Trigonal Na2V2B2O7 from first principles

The starting structure is that of Na2Al2B2O7 (P-31c), with Al replaced by V.

Method
VASP relaxed the atoms and the lattice in PBE+U, with PBE PAW potentials (B, O, Na_pv, V_pv), a 520 eV cutoff, Gaussian smearing of 0.05 eV, U = 3.25 eV on V d and 5×5×2 k-points along the computed cell's own vectors. r2SCAN was run once at that geometry, with no U, from the same starting spins. The spins are collinear and spin–orbit coupling is left out, so no moment has an orbital part. An atom's moment is the part within a sphere round it, so the atoms' moments needn't add up to the cell's. In a test, such moments on V to Ni lay typically 0.2 to 0.4 μB from measured ordered moments. In a test, a search of spin orders like the one below ended with antiparallel spins for three in four known antiferromagnets, and with parallel ones for seven in eight ferromagnets.

Computing times, on virtual CPUs of a shared server
Method | k-points | Work | Runs | Total CPU time
PBE+U (VASP) | 5×5×2 | 1 cell of 26 atoms, relaxed | 7 | 1.7 h
r2SCAN (VASP) | 5×5×2 | 1 cell of 26 atoms, fixed geometry | 1 | 34 min
A total includes any relaxation, mostly from another method's geometry, and further runs for band edges, spin states, other properties or references, whose cells and meshes can differ.

A machine-learned potential finds that the relaxed structure, once disturbed, distorts and gains about 9 meV per atom or more. The PBE+U formation energy is against the pure elements, each relaxed by the same method but with no U on V. It includes the fitted corrections of Wang et al. (2021) that the Materials Project uses: −0.687 eV for each O and −1.700 eV for each V. In a test on known compounds, such values lay typically 0.05 eV per atom from measured enthalpies, and over 0.18 in one case of ten. It doesn't show whether the crystal is stable against other compounds.

Results
Net spin moment of the 26-atom cell: PBE+U gives 0.00 μB, r2SCAN gives 0.00 μB
Formation energy: PBE+U gives −2.489 eV/atom
Volume: PBE+U gives 13.50 Å³ per atom

In PBE+U the state given has antiparallel spins that cancel, and a gap at the computed k-points. Its spins started with sizes of 3 μB on V. The crystal was first relaxed from a start with parallel spins, and two other patterns of signs were then tried at that geometry. The lower lay 15 meV per atom of V below the first state, so it was relaxed in its turn and is the one given. The first had parallel spins, with a net moment of 8.00 μB for this cell. An order that wasn't tried may lie lower. The relaxation kept the symmetry of the atoms and their starting spins. Any distortions of under 0.02 Å were then averaged out.

Structure
The crystal is trigonal (P-31c). Its 26-atom cell in JSON:
{"lattice_angstrom": [[5.067, 0.0, 0.0], [-2.5335, 4.3882, 0.0], [0.0, 0.0, 15.7855]], "species": ["B", "B", "B", "B", "O", "O", "O", "O", "O", "O", "O", "O", "O", "O", "O", "O", "O", "O", "Na", "Na", "Na", "Na", "V", "V", "V", "V"], "fractional": [[0.6667, 0.3333, 0.8992], [0.3333, 0.6667, 0.3992], [0.3333, 0.6667, 0.1008], [0.6667, 0.3333, 0.6008], [0.9372, 0.6098, 0.8996], [0.3902, 0.0628, 0.6004], [0.9372, 0.3275, 0.6004], [0.3275, 0.3902, 0.3996], [0.0628, 0.6725, 0.3996], [0.6725, 0.0628, 0.8996], [0.6098, 0.6725, 0.1004], [0.0628, 0.3902, 0.1004], [0.3275, 0.9372, 0.1004], [0.6725, 0.6098, 0.6004], [0.3902, 0.3275, 0.8996], [0.6098, 0.9372, 0.3996], [0.6667, 0.3333, 0.25], [0.3333, 0.6667, 0.75], [0.0, 0.0, 0.25], [0.0, 0.0, 0.5], [0.0, 0.0, 0.0], [0.0, 0.0, 0.75], [0.3333, 0.6667, 0.6316], [0.6667, 0.3333, 0.1316], [0.3333, 0.6667, 0.8684], [0.6667, 0.3333, 0.3684]]}

Spin moments in μB, in the same order of atoms:
PBE+U: −0.02 −0.02 0.02 0.02 0.01 −0.01 −0.01 0.01 0.01 0.01 −0.01 −0.01 −0.01 −0.01 0.01 0.01 0.00 0.00 0.00 0.00 0.00 0.00 1.86 1.86 −1.86 −1.86
r2SCAN: −0.02 −0.02 0.02 0.02 0.00 0.00 0.00 0.00 0.00 0.00 0.00 0.00 0.00 0.00 0.00 0.00 0.00 0.00 0.00 0.00 0.00 0.00 1.79 1.79 −1.79 −1.79